Relaxed structures: TaSi2

Films of TaSi2 with (001) faces were cut to different thicknesses. Each has the bulk's composition, and bare surfaces. The in-plane lattice was held at the bulk's, and all atoms relaxed.

The (001) surface of TaSi2 (I4/mmm), 12.2 Å film, relaxed in PBEsol:
9
Lattice="3.2558 0 0 0 3.2558 0 0 0 23.9001" pbc="T T F"
Si 0 0 6.76
Ta 1.628 1.628 7.894
Si 0 0 9.283
Si 1.628 1.628 10.58
Ta 0 0 11.95
Si 1.628 1.628 13.32
Si 0 0 14.617
Ta 1.628 1.628 16.006
Si 0 0 17.14
